Relaxed structures from a DFT study of interstitial Cr in InSb (F-43m)

They can include metastable forms and reference structures, such as a clean host or a free molecule. Learned potentials proposed many of the starting structures, and made any amorphous part.

A periodic cell (CrIn27Sb27, charge +4, atomic moments summing to 2.3 μB), relaxed in r2SCAN+rVV10:
55
Lattice="9.7811 0 -9.7811 0 9.7811 -9.7811 9.7811 9.7811 0" pbc="T T T"
Sb 11.459 11.437 -17.899
Sb 14.683 14.655 -17.934
Sb 17.919 17.891 -17.922
In 9.785 6.527 -16.275
In 13.026 9.772 -16.273
In 16.288 13.047 -16.29
Sb 11.4 8.136 -14.66
Sb 14.681 11.381 -14.681
Sb 17.929 14.653 -14.683
Sb 14.662 17.918 -14.671
Sb 8.163 11.439 -14.605
Sb 11.439 14.681 -14.628
In 9.788 3.285 -13.036
In 6.61 6.534 -13.036
In 13.026 6.532 -13.035
In 9.781 9.771 -13.032
In 16.275 9.765 -13.029
In 13.03 12.935 -13.032
Cr 13.046 16.4 -13.012
Sb 17.903 11.425 -11.458
Sb 11.405 4.889 -11.414
Sb 14.655 8.128 -11.411
Sb 8.147 8.161 -11.378
Sb 4.906 11.424 -11.367
Sb 11.383 11.379 -11.385
Sb 8.133 14.655 -11.38
Sb 14.628 14.669 -11.434
Sb 11.387 17.917 -11.397
In 13.034 3.295 -9.788
In 9.788 6.525 -9.792
In 16.276 6.532 -9.788
In 6.529 9.809 -9.752
In 13.034 9.766 -9.789
In 9.774 13.046 -9.771
In 9.688 0.139 -9.671
In 6.561 3.242 -9.717
In 3.25 6.542 -9.664
Sb 11.377 8.159 -8.156
Sb 14.603 11.427 -8.161
Sb 8.145 4.935 -8.14
Sb 4.907 8.168 -8.126
Sb 8.143 11.426 -8.138
Sb 11.38 14.658 -8.133
In 6.604 0.14 -6.594
In 13.038 6.539 -6.613
In 3.243 3.286 -6.493
In 9.737 3.258 -6.547
In 6.492 6.523 -6.491
In 9.756 9.801 -6.526
Sb 4.87 4.887 -4.875
Sb 8.13 8.158 -4.906
Sb 11.371 11.42 -4.909
In 3.251 0.122 -3.245
In 6.49 3.291 -3.24
In 9.674 6.536 -3.245

A periodic cell (CrIn27Sb27, charge +4, atomic moments summing to 3.4 μB), relaxed in r2SCAN+rVV10:
55
Lattice="9.7811 0 -9.7811 0 9.7811 -9.7811 9.7811 9.7811 0" pbc="T T T"
Sb 11.449 11.432 -17.901
Sb 14.678 14.653 -17.931
Sb 17.918 17.902 -17.924
In 9.78 6.538 -16.281
In 13.024 9.771 -16.276
In 16.292 13.052 -16.294
Sb 11.402 8.134 -14.657
Sb 14.682 11.379 -14.685
Sb 17.927 14.655 -14.681
Sb 14.681 17.923 -14.689
Sb 8.161 11.434 -14.614
Sb 11.448 14.685 -14.616
In 9.786 3.287 -13.033
In 6.595 6.537 -13.023
In 13.03 6.53 -13.037
In 9.783 9.775 -13.037
In 16.273 9.768 -13.027
In 13.034 12.946 -13.036
Cr 13.052 16.432 -13.005
Sb 11.405 4.889 -11.412
Sb 14.651 8.131 -11.408
Sb 8.148 8.169 -11.378
Sb 4.894 11.408 -11.383
Sb 11.383 11.381 -11.385
Sb 17.901 11.42 -11.449
Sb 8.132 14.654 -11.381
Sb 14.624 14.663 -11.442
Sb 11.369 17.924 -11.382
In 13.033 3.294 -9.792
In 9.786 6.53 -9.793
In 16.278 6.539 -9.784
In 6.522 9.811 -9.756
In 13.035 9.773 -9.786
In 9.775 13.052 -9.774
In 9.705 0.116 -9.691
In 6.554 3.256 -9.718
In 3.257 6.539 -9.686
Sb 11.377 8.162 -8.154
Sb 14.613 11.418 -8.153
Sb 8.145 4.932 -8.136
Sb 4.902 8.166 -8.13
Sb 8.144 11.423 -8.141
Sb 11.383 14.656 -8.136
In 6.589 0.112 -6.572
In 13.031 6.541 -6.597
In 3.243 3.288 -6.491
In 9.748 3.274 -6.536
In 6.491 6.529 -6.492
In 9.758 9.803 -6.523
Sb 4.872 4.885 -4.875
Sb 8.128 8.162 -4.902
Sb 11.38 11.405 -4.898
In 9.687 6.537 -3.252
In 3.251 0.074 -3.248
In 6.491 3.291 -3.242

A periodic cell (CrIn27Sb27, charge +2, atomic moments summing to 3.4 μB), relaxed in r2SCAN+rVV10:
55
Lattice="9.7811 0 -9.7811 0 9.7811 -9.7811 9.7811 9.7811 0" pbc="T T T"
Sb 11.447 11.445 -17.884
Sb 14.677 14.664 -17.923
Sb 17.92 17.929 -17.922
In 9.767 6.524 -16.291
In 16.285 13.032 -16.289
Sb 11.4 8.126 -14.664
Sb 14.683 11.356 -14.689
Sb 17.916 14.658 -14.678
Sb 14.703 17.985 -14.71
Sb 8.179 11.448 -14.612
Sb 11.467 14.678 -14.6
In 6.542 6.538 -13.059
In 9.78 3.284 -13.034
In 13.032 6.517 -13.031
In 9.772 9.741 -13.038
In 13.032 12.898 -13.031
Cr 13.064 16.481 -13
Sb 11.404 4.892 -11.405
Sb 8.13 8.145 -11.393
Sb 14.659 8.132 -11.404
Sb 4.894 11.413 -11.385
Sb 11.373 11.358 -11.377
Sb 17.89 11.441 -11.441
Sb 8.139 14.659 -11.387
Sb 14.613 14.65 -11.449
Sb 11.35 17.98 -11.363
In 13.037 3.284 -9.781
In 9.781 6.525 -9.785
In 16.293 6.529 -9.774
In 13.039 9.747 -9.771
In 6.521 9.786 -9.763
In 9.77 13.031 -9.772
In 9.704 0.145 -9.694
In 6.527 3.289 -9.748
In 3.222 6.542 -9.737
Sb 4.891 8.147 -8.151
Sb 14.616 11.442 -8.169
Sb 8.147 4.925 -8.134
Sb 11.386 8.151 -8.138
Sb 8.138 11.417 -8.14
Sb 11.382 14.661 -8.146
In 6.589 0.15 -6.577
In 13.059 6.545 -6.554
In 3.239 3.286 -6.498
In 9.776 3.301 -6.508
In 6.498 6.526 -6.498
In 3.244 9.741 -6.512
In 9.763 9.787 -6.52
Sb 4.874 4.893 -4.88
Sb 8.145 8.152 -4.894
Sb 11.381 11.416 -4.896
In 3.247 0.078 -3.25
In 6.494 3.283 -3.245
In 9.727 6.538 -3.228
In 6.511 9.748 -3.242

A periodic cell (CrIn27Sb27, atomic moments summing to 2.3 μB), relaxed in r2SCAN+rVV10:
55
Lattice="9.7811 0 -9.7811 0 9.7811 -9.7811 9.7811 9.7811 0" pbc="T T T"
Sb 14.702 14.594 -17.989
Sb 11.447 11.475 -17.86
Sb 17.927 17.936 -17.936
In 13.138 16.285 -16.401
In 9.869 13.181 -16.218
Sb 14.885 17.894 -14.863
Sb 11.404 8.12 -14.676
Sb 14.694 11.346 -14.698
Sb 17.958 14.591 -14.708
Sb 8.227 11.479 -14.635
Sb 11.552 14.795 -14.539
In 6.618 6.499 -13.118
In 13.023 12.89 -13.064
In 9.767 9.736 -13.048
Cr 13.077 16.748 -12.994
Sb 4.83 11.329 -11.476
Sb 14.571 14.714 -11.507
Sb 11.42 4.884 -11.4
Sb 8.148 8.122 -11.404
Sb 14.683 8.128 -11.404
Sb 11.389 11.348 -11.391
Sb 17.873 11.464 -11.431
Sb 8.1 14.594 -11.388
Sb 11.2 17.905 -11.208
In 6.483 3.367 -9.805
In 9.803 6.527 -9.769
In 13.049 9.746 -9.782
In 6.483 9.768 -9.82
In 3.275 12.996 -9.827
In 9.757 12.987 -9.79
In 6.53 16.285 -9.78
In 9.7 0.179 -9.671
In 12.951 16.295 -9.691
Sb 4.893 8.124 -8.159
Sb 8.139 11.346 -8.167
Sb 14.649 11.453 -8.198
Sb 8.169 4.914 -8.133
Sb 11.435 8.146 -8.132
Sb 11.377 14.592 -8.129
In 6.631 0.171 -6.59
In 3.265 3.255 -6.493
In 6.531 6.529 -6.507
In 3.251 9.733 -6.535
In 9.79 9.774 -6.518
In 6.516 12.986 -6.548
In 9.771 16.289 -6.533
Sb 4.898 4.89 -4.888
Sb 8.168 8.153 -4.877
Sb 11.411 11.4 -4.888
In 6.473 3.221 -3.252
In 0.027 3.254 -3.251
In 3.263 6.511 -3.256
In 6.523 9.748 -3.255
In 12.983 9.706 -3.319
In 9.682 6.502 -3.182

A periodic cell (CrIn27Sb27, atomic moments summing to 3.4 μB), relaxed in r2SCAN+rVV10:
55
Lattice="9.7811 0 -9.7811 0 9.7811 -9.7811 9.7811 9.7811 0" pbc="T T T"
Sb 11.428 11.416 -17.924
Sb 14.676 14.693 -17.889
Sb 17.956 17.954 -17.927
In 9.809 13.037 -16.289
In 19.542 16.29 -16.304
In 16.306 19.535 -16.296
Cr 14.568 14.686 -14.821
Sb 11.419 8.133 -14.677
Sb 8.148 11.419 -14.674
Sb 14.678 11.447 -14.668
Sb 11.473 14.689 -14.67
Sb 17.889 14.666 -14.679
Sb 14.644 17.886 -14.699
In 9.781 9.77 -13.084
In 6.547 6.564 -13.002
In 16.305 9.784 -13.039
In 12.976 12.965 -12.964
In 19.542 13.037 -13.046
In 6.535 13.051 -13.034
In 9.821 16.295 -13.012
In 13.043 19.535 -13.039
Sb 11.424 4.876 -11.421
Sb 14.702 8.134 -11.403
Sb 8.171 8.176 -11.392
Sb 4.889 11.421 -11.424
Sb 11.376 11.358 -11.367
Sb 17.933 11.416 -11.406
Sb 8.169 14.673 -11.4
Sb 14.667 14.669 -11.424
Sb 11.422 17.952 -11.383
In 9.787 0.025 -9.776
In 9.756 6.455 -9.806
In 6.469 9.766 -9.79
In 13.109 9.79 -9.789
In 3.272 13.04 -9.77
In 16.301 13.031 -9.78
In 9.793 13.062 -9.771
In 6.555 16.3 -9.757
In 13.032 16.292 -9.777
Sb 11.311 8.247 -8.252
Sb 8.197 11.349 -8.199
Sb 8.151 4.875 -8.129
Sb 4.888 8.135 -8.133
Sb 14.689 11.422 -8.119
Sb 11.421 14.672 -8.127
In 12.9 6.638 -6.669
In 6.593 12.952 -6.611
In 3.265 3.262 -6.507
In 6.535 6.523 -6.506
In 3.262 9.778 -6.515
In 9.773 9.79 -6.454
Sb 4.902 4.897 -4.88
Sb 8.166 8.134 -4.855
Sb 11.431 11.424 -4.867
In 3.27 6.522 -3.252

A periodic cell (CrIn27Sb27, charge -2, atomic moments summing to 3.4 μB), relaxed in r2SCAN+rVV10:
55
Lattice="9.7811 0 -9.7811 0 9.7811 -9.7811 9.7811 9.7811 0" pbc="T T T"
Sb 14.846 14.508 -18.004
Sb 11.459 11.416 -17.885
Sb 17.952 17.965 -17.908
In 13.291 16.195 -16.419
In 9.833 6.559 -16.265
In 10.227 13.101 -15.87
Sb 17.98 14.658 -14.673
Sb 14.793 17.894 -14.682
Sb 11.444 8.216 -14.637
Sb 8.197 11.429 -14.64
Sb 14.55 11.605 -14.65
In 12.304 13.353 -13.774
Cr 12.644 16.219 -13.404
In 16.131 9.917 -13.074
In 6.489 12.945 -13.01
In 16.311 16.2 -12.955
In 13.046 19.448 -13.038
In 9.756 9.779 -12.935
In 9.673 16.183 -12.777
Sb 14.407 14.49 -11.69
Sb 11.412 11.599 -11.541
Sb 11.45 4.842 -11.384
Sb 14.65 8.182 -11.424
Sb 4.934 11.241 -11.377
Sb 17.844 11.474 -11.414
Sb 8.212 8.024 -11.334
Sb 11.396 17.908 -11.284
Sb 8.064 14.514 -11.231
In 13.004 9.931 -9.953
In 6.503 3.488 -9.802
In 3.362 6.434 -9.79
In 16.304 6.586 -9.766
In 3.305 12.935 -9.811
In 9.734 0.138 -9.745
In 6.609 9.68 -9.693
In 9.8 12.896 -9.656
In 9.853 6.438 -9.637
Sb 11.624 8.182 -8.255
Sb 14.675 11.473 -8.242
Sb 4.974 8.026 -8.085
Sb 11.417 14.664 -8.129
Sb 8.307 4.708 -7.993
Sb 8.307 11.182 -7.99
In 6.547 0.128 -6.56
In 3.281 3.232 -6.512
In 3.381 9.778 -6.528
In 6.649 12.894 -6.489
In 6.676 6.447 -6.443
In 9.953 9.447 -6.356
Sb 10.675 6.25 -5.623
Sb 4.911 4.856 -4.857
Sb 11.448 11.342 -4.867
Sb 8.065 8.185 -4.67
In 3.257 6.503 -3.255
In 0.023 3.218 -3.243

A periodic cell (CrIn27Sb27, charge -4, atomic moments summing to 3.3 μB), relaxed in r2SCAN+rVV10:
55
Lattice="9.7811 0 -9.7811 0 9.7811 -9.7811 9.7811 9.7811 0" pbc="T T T"
Sb 14.758 14.408 -18.094
Sb 11.367 11.468 -17.88
Sb 17.901 17.899 -17.883
In 13.327 16.262 -16.537
In 10.344 13.307 -15.78
Sb 14.926 17.83 -14.783
Sb 11.42 8.199 -14.665
Sb 8.246 11.508 -14.693
Sb 14.463 11.637 -14.672
Sb 17.966 14.586 -14.691
In 12.349 13.494 -13.697
Cr 12.647 16.246 -13.188
In 12.939 19.164 -13.226
In 9.708 9.772 -12.984
In 16.04 10.002 -13.014
In 6.482 12.898 -13.006
In 16.308 16.148 -12.978
In 9.721 16.414 -12.661
Sb 11.369 11.636 -11.61
Sb 14.454 14.436 -11.643
Sb 4.852 11.096 -11.548
Sb 11.423 4.805 -11.418
Sb 14.642 8.163 -11.416
Sb 8.194 8.007 -11.345
Sb 17.819 11.505 -11.349
Sb 8.106 14.536 -11.302
Sb 11.495 18.012 -11.054
In 13.043 10.026 -10.044
In 3.251 12.774 -9.932
In 16.277 6.498 -9.778
In 9.649 0.101 -9.682
In 6.589 3.577 -9.701
In 3.387 6.362 -9.739
In 6.569 9.71 -9.738
In 9.749 12.877 -9.668
In 9.877 6.445 -9.649
Sb 11.682 8.255 -8.403
Sb 14.731 11.492 -8.251
Sb 4.993 8.027 -8.066
Sb 11.416 14.599 -8.109
Sb 8.323 11.106 -7.971
Sb 8.398 4.774 -7.876
In 3.318 9.795 -6.59
In 6.601 0.151 -6.55
In 0.029 6.503 -6.49
In 6.604 12.864 -6.549
In 13.064 12.951 -6.501
In 6.695 6.491 -6.362
In 10.027 9.281 -6.325
Sb 10.812 6.546 -5.503
Sb 4.908 4.834 -4.86
Sb 11.444 11.284 -4.877
Sb 7.993 8.286 -4.577
In 3.241 6.491 -3.272
In 9.784 12.93 -3.268

A periodic cell (CrIn27Sb27, charge -3, atomic moments summing to 2.8 μB), relaxed in r2SCAN+rVV10:
55
Lattice="9.7811 0 -9.7811 0 9.7811 -9.7811 9.7811 9.7811 0" pbc="T T T"
Sb 14.844 14.454 -18.024
Sb 11.429 11.391 -17.92
Sb 17.908 17.944 -17.893
In 13.265 16.166 -16.497
In 9.831 6.557 -16.276
In 10.234 13.1 -15.91
Sb 8.193 11.429 -14.683
Sb 17.998 14.637 -14.681
Sb 14.797 17.832 -14.722
Sb 11.443 8.213 -14.642
Sb 14.525 11.619 -14.649
In 12.281 13.434 -13.822
Cr 12.604 16.248 -13.376
In 16.11 9.921 -13.077
In 13.033 19.356 -13.074
In 9.753 9.797 -12.955
In 6.524 12.939 -12.999
In 16.323 16.184 -12.974
In 9.789 16.169 -12.672
Sb 14.401 14.497 -11.707
Sb 11.372 11.68 -11.588
Sb 11.453 4.828 -11.388
Sb 8.218 8.028 -11.353
Sb 14.621 8.203 -11.416
Sb 4.94 11.195 -11.432
Sb 17.805 11.511 -11.403
Sb 8.056 14.539 -11.207
Sb 11.46 17.979 -11.166
In 12.972 10.009 -10.011
In 3.308 12.88 -9.85
In 6.501 3.544 -9.774
In 3.398 6.425 -9.761
In 16.249 6.576 -9.764
In 9.644 0.122 -9.749
In 6.616 9.684 -9.695
In 9.883 6.471 -9.648
In 9.767 12.902 -9.64
Sb 11.662 8.234 -8.297
Sb 14.672 11.498 -8.252
Sb 5.008 8.026 -8.052
Sb 11.428 14.657 -8.12
Sb 8.331 4.769 -7.976
Sb 8.331 11.145 -7.962
In 6.502 0.113 -6.564
In 3.372 9.786 -6.543
In 6.653 12.866 -6.49
In 13.057 12.997 -6.497
In 6.709 6.481 -6.369
In 9.969 9.37 -6.333
Sb 10.702 6.267 -5.605
Sb 11.453 11.307 -4.857
Sb 4.924 4.843 -4.845
Sb 8.115 8.176 -4.56
In 3.259 6.496 -3.259
In 9.807 12.973 -3.243

A periodic cell (CrIn27Sb27, charge -1, atomic moments summing to 1.3 μB), relaxed in r2SCAN+rVV10:
55
Lattice="9.7811 0 -9.7811 0 9.7811 -9.7811 9.7811 9.7811 0" pbc="T T T"
Sb 14.769 14.52 -18.093
Sb 11.397 11.516 -17.832
Sb 17.771 17.951 -17.771
In 9.825 13.211 -16.153
Sb 18.102 14.5 -14.785
Sb 11.415 8.155 -14.683
Sb 14.731 11.334 -14.741
Sb 8.155 11.452 -14.651
Sb 14.726 17.612 -14.7
Sb 11.618 14.843 -14.595
In 16.556 16.145 -13.168
In 13.122 12.965 -13.111
In 9.793 9.8 -13.05
In 6.504 13.038 -13.011
In 12.956 19.436 -13.028
In 9.819 16.362 -12.905
Cr 12.837 16.752 -12.77
Sb 14.652 14.79 -11.58
Sb 8.181 8.117 -11.465
Sb 4.857 11.32 -11.501
Sb 11.439 4.883 -11.425
Sb 14.687 8.159 -11.409
Sb 11.442 11.431 -11.439
Sb 17.837 11.511 -11.398
Sb 8.168 14.656 -11.408
Sb 11.11 18.151 -11.106
In 6.479 9.706 -9.857
In 3.252 12.939 -9.86
In 6.419 3.405 -9.782
In 9.808 6.529 -9.796
In 13.063 9.816 -9.792
In 9.774 12.999 -9.787
In 6.566 16.312 -9.803
In 12.886 16.331 -9.838
In 9.489 0.232 -9.486
Sb 4.851 8.093 -8.209
Sb 11.465 8.146 -8.182
Sb 8.178 11.273 -8.219
Sb 11.397 14.653 -8.173
Sb 8.169 4.926 -8.14
Sb 14.669 11.449 -8.133
In 13.158 6.402 -6.765
In 3.255 9.748 -6.578
In 6.582 12.945 -6.598
In 9.802 16.318 -6.565
In 6.519 6.553 -6.526
In 9.82 9.731 -6.51
In 13.017 13.056 -6.514
In 6.366 0.037 -6.341
Sb 4.902 4.891 -4.899
Sb 8.194 8.117 -4.864
Sb 11.464 11.353 -4.893
In 3.282 6.529 -3.275
In 6.563 9.758 -3.262
In 0.081 3.173 -3.237

A periodic cell (CrIn27Sb27, charge -1, atomic moments summing to 3.8 μB), relaxed in r2SCAN+rVV10:
55
Lattice="9.7811 0 -9.7811 0 9.7811 -9.7811 9.7811 9.7811 0" pbc="T T T"
Sb 11.442 11.439 -17.926
Sb 14.691 14.671 -17.94
Sb 17.947 17.93 -17.919
Sb 11.414 8.152 -14.669
Sb 14.676 11.411 -14.69
Sb 11.422 14.697 -14.661
Sb 17.938 14.651 -14.69
Sb 14.718 17.95 -14.713
Sb 8.158 11.435 -14.638
In 13.043 13.01 -13.051
In 16.315 16.272 -13.065
In 13.043 6.527 -13.04
In 9.775 9.769 -13.045
In 16.284 9.788 -13.047
Cr 13.095 16.354 -12.979
In 13.032 19.519 -13.046
Sb 11.423 4.897 -11.411
Sb 8.144 8.141 -11.42
Sb 14.681 8.16 -11.406
Sb 4.885 11.384 -11.418
Sb 11.407 11.413 -11.41
Sb 17.937 11.432 -11.433
Sb 14.717 14.626 -11.379
Sb 8.142 14.668 -11.394
Sb 11.366 17.948 -11.362
In 9.796 6.535 -9.796
In 16.304 6.529 -9.781
In 6.502 9.748 -9.791
In 13.045 9.788 -9.796
In 9.756 13.011 -9.791
In 13.015 16.253 -9.781
In 9.727 0.056 -9.737
In 6.587 3.227 -9.719
Sb 4.866 8.133 -8.167
Sb 11.42 8.178 -8.152
Sb 8.14 11.386 -8.161
Sb 8.176 4.951 -8.124
Sb 14.657 11.434 -8.144
Sb 11.391 14.641 -8.15
In 6.567 0.053 -6.572
In 13.043 6.517 -6.566
In 9.767 3.248 -6.533
In 3.245 3.257 -6.502
In 6.496 6.538 -6.512
In 3.25 9.767 -6.532
In 9.772 9.778 -6.527
In 6.519 13.021 -6.544
In 9.787 16.292 -6.519
Sb 4.887 4.896 -4.883
Sb 8.146 8.172 -4.887
Sb 11.417 11.388 -4.88
In 0.018 3.263 -3.273
In 9.733 6.517 -3.258
In 6.498 3.259 -3.249
In 3.276 3.259 -0.02

A periodic cell (CrIn27Sb27, charge +1, atomic moments summing to 3.9 μB), relaxed in r2SCAN+rVV10:
55
Lattice="9.7811 0 -9.7811 0 9.7811 -9.7811 9.7811 9.7811 0" pbc="T T T"
Sb 11.437 11.429 -17.911
Sb 14.679 14.673 -17.917
Sb 17.915 17.933 -17.921
In 9.773 6.53 -16.293
In 13.03 9.768 -16.275
In 16.297 13.035 -16.292
Sb 11.403 8.142 -14.659
Sb 14.672 11.405 -14.669
Sb 11.391 14.645 -14.676
Sb 17.918 14.677 -14.677
Sb 14.689 17.973 -14.686
Sb 8.147 11.424 -14.624
In 9.777 3.282 -13.045
In 6.543 6.533 -13.038
In 13.031 6.513 -13.032
In 9.785 9.767 -13.03
In 16.28 9.758 -13.034
In 13.033 13.001 -13.032
Cr 13.008 16.377 -13.029
Sb 11.403 4.891 -11.404
Sb 14.656 8.142 -11.404
Sb 8.145 8.162 -11.393
Sb 4.892 11.424 -11.391
Sb 11.393 11.407 -11.393
Sb 17.902 11.432 -11.444
Sb 8.157 14.678 -11.385
Sb 14.663 14.671 -11.403
Sb 11.371 17.988 -11.361
In 13.045 3.283 -9.776
In 9.79 6.53 -9.78
In 16.292 6.527 -9.776
In 6.514 9.788 -9.771
In 13.031 9.767 -9.782
In 9.771 13.032 -9.763
In 9.709 0.094 -9.716
In 6.544 3.242 -9.734
In 3.248 6.539 -9.741
Sb 14.619 11.434 -8.152
Sb 8.134 4.936 -8.144
Sb 4.89 8.167 -8.136
Sb 11.403 8.157 -8.136
Sb 8.14 11.412 -8.139
Sb 11.388 14.681 -8.15
In 6.55 0.086 -6.559
In 9.716 3.23 -6.559
In 3.236 3.292 -6.5
In 6.501 6.536 -6.489
In 13.043 6.52 -6.528
In 9.771 9.783 -6.516
Sb 4.883 4.894 -4.875
Sb 8.153 8.158 -4.879
Sb 11.39 11.422 -4.894
In 3.248 0.05 -3.249
In 6.512 3.286 -3.231
In 9.766 6.527 -3.237

A periodic cell (CrIn27Sb27, charge +3, atomic moments summing to 2.8 μB), relaxed in r2SCAN+rVV10:
55
Lattice="9.7811 0 -9.7811 0 9.7811 -9.7811 9.7811 9.7811 0" pbc="T T T"
Sb 11.448 11.432 -17.897
Sb 14.677 14.66 -17.935
Sb 17.914 17.908 -17.918
In 9.784 6.536 -16.279
In 13.026 9.759 -16.278
In 16.285 13.051 -16.29
Sb 11.407 8.136 -14.656
Sb 14.685 11.378 -14.686
Sb 17.929 14.659 -14.682
Sb 14.684 17.934 -14.697
Sb 8.166 11.435 -14.611
Sb 11.447 14.677 -14.622
In 9.784 3.283 -13.029
In 6.598 6.533 -13.027
In 13.032 6.518 -13.033
In 9.782 9.756 -13.037
In 16.28 9.757 -13.028
In 13.031 12.919 -13.035
Cr 13.041 16.452 -13.003
Sb 11.406 4.89 -11.41
Sb 14.654 8.136 -11.411
Sb 8.146 8.168 -11.378
Sb 4.898 11.414 -11.38
Sb 11.377 11.378 -11.383
Sb 17.898 11.425 -11.446
Sb 8.133 14.661 -11.384
Sb 14.625 14.661 -11.447
Sb 11.359 17.939 -11.37
In 13.032 3.284 -9.789
In 9.791 6.524 -9.793
In 16.279 6.536 -9.786
In 6.529 9.804 -9.754
In 13.035 9.759 -9.789
In 9.775 13.047 -9.776
In 9.693 0.124 -9.679
In 6.555 3.26 -9.716
In 3.258 6.535 -9.684
Sb 11.375 8.168 -8.153
Sb 14.611 11.424 -8.161
Sb 8.146 4.941 -8.136
Sb 4.905 8.171 -8.134
Sb 8.14 11.438 -8.139
Sb 11.383 14.66 -8.136
In 6.59 0.125 -6.576
In 13.031 6.538 -6.603
In 3.245 3.282 -6.491
In 9.743 3.271 -6.54
In 6.492 6.524 -6.49
In 9.755 9.8 -6.529
Sb 4.874 4.888 -4.876
Sb 8.135 8.167 -4.904
Sb 11.377 11.411 -4.897
In 9.69 6.533 -3.254
In 3.25 0.084 -3.246
In 6.495 3.285 -3.245

A periodic cell (CrIn27Sb27, charge +3, atomic moments summing to 3.9 μB), relaxed in r2SCAN+rVV10:
55
Lattice="9.7811 0 -9.7811 0 9.7811 -9.7811 9.7811 9.7811 0" pbc="T T T"
Sb 11.442 11.434 -17.893
Sb 14.674 14.657 -17.93
Sb 17.918 17.912 -17.917
In 9.778 6.532 -16.286
In 13.031 9.768 -16.285
In 16.292 13.052 -16.295
Sb 11.403 8.133 -14.66
Sb 14.683 11.378 -14.683
Sb 17.924 14.656 -14.674
Sb 14.696 17.96 -14.701
Sb 8.162 11.433 -14.623
Sb 11.439 14.667 -14.629
In 9.78 3.281 -13.036
In 6.552 6.541 -13.048
In 13.032 6.526 -13.033
In 9.773 9.768 -13.035
In 16.287 9.768 -13.03
In 13.032 12.95 -13.032
Cr 13.046 16.445 -13
Sb 11.403 4.884 -11.409
Sb 8.138 8.148 -11.389
Sb 14.657 8.133 -11.407
Sb 4.894 11.406 -11.388
Sb 11.379 11.375 -11.385
Sb 17.897 11.426 -11.436
Sb 8.14 14.659 -11.392
Sb 14.635 14.65 -11.427
Sb 11.355 17.968 -11.358
In 13.036 3.286 -9.785
In 9.783 6.53 -9.786
In 16.288 6.535 -9.779
In 6.522 9.798 -9.761
In 13.033 9.769 -9.779
In 9.772 13.05 -9.773
In 9.704 0.124 -9.691
In 6.536 3.272 -9.739
In 3.234 6.545 -9.728
Sb 14.619 11.427 -8.161
Sb 8.142 4.921 -8.136
Sb 11.389 8.148 -8.145
Sb 4.893 8.15 -8.142
Sb 8.142 11.415 -8.142
Sb 11.39 14.657 -8.14
In 6.574 0.121 -6.571
In 13.05 6.543 -6.558
In 3.24 3.284 -6.495
In 9.755 3.283 -6.524
In 6.497 6.535 -6.496
In 9.762 9.795 -6.523
Sb 4.875 4.885 -4.879
Sb 8.142 8.15 -4.893
Sb 11.385 11.402 -4.893
In 3.248 0.066 -3.247
In 6.497 3.289 -3.243
In 9.732 6.545 -3.234

A periodic cell (CrIn27Sb27, charge +1, atomic moments summing to 3.9 μB), relaxed in r2SCAN+rVV10:
55
Lattice="9.7811 0 -9.7811 0 9.7811 -9.7811 9.7811 9.7811 0" pbc="T T T"
In 9.777 9.811 -19.521
In 13.049 13.043 -19.531
In 16.317 16.297 -19.511
Sb 11.433 11.405 -17.899
Sb 14.693 14.652 -17.903
Sb 17.892 18.005 -17.825
In 13.051 9.77 -16.27
In 9.774 13.027 -16.299
In 13.032 16.274 -16.301
In 9.78 6.527 -16.244
Sb 11.417 14.635 -14.667
Sb 17.923 14.659 -14.658
Sb 11.435 8.139 -14.637
Sb 8.167 11.393 -14.647
Sb 14.68 11.393 -14.647
Sb 14.628 17.896 -14.637
In 9.763 3.26 -13.013
In 6.52 6.508 -13.026
In 13.044 6.505 -12.992
In 9.776 9.743 -13.016
In 16.299 9.758 -13.018
In 13.039 13.013 -13.03
Sb 8.103 14.596 -11.453
Sb 11.411 4.863 -11.391
Sb 8.149 8.118 -11.395
Sb 14.689 8.127 -11.379
Sb 4.866 11.375 -11.373
Sb 11.418 11.377 -11.41
Sb 17.922 11.393 -11.399
Sb 14.67 14.644 -11.415
Sb 11.396 17.917 -11.409
In 3.298 6.507 -9.78
In 9.776 6.485 -9.77
In 6.525 9.745 -9.772
In 13.025 9.736 -9.769
In 9.77 12.978 -9.79
In 16.301 13.03 -9.773
Cr 9.625 16.31 -9.778
Sb 14.626 11.416 -8.17
Sb 11.397 14.658 -8.153
Sb 8.142 4.865 -8.142
Sb 4.885 8.142 -8.13
Sb 11.399 8.114 -8.143
Sb 8.135 11.388 -8.143
In 3.25 3.228 -6.479
In 6.522 6.503 -6.523
In 9.765 9.743 -6.532
In 6.527 13.014 -6.495
In 6.401 0.076 -6.423
Sb 4.864 4.902 -4.894
Sb 8.132 8.136 -4.885
Sb 11.349 11.401 -4.893
In 6.426 3.183 -3.311
In 9.765 6.481 -3.296
In 13.023 9.816 -3.281
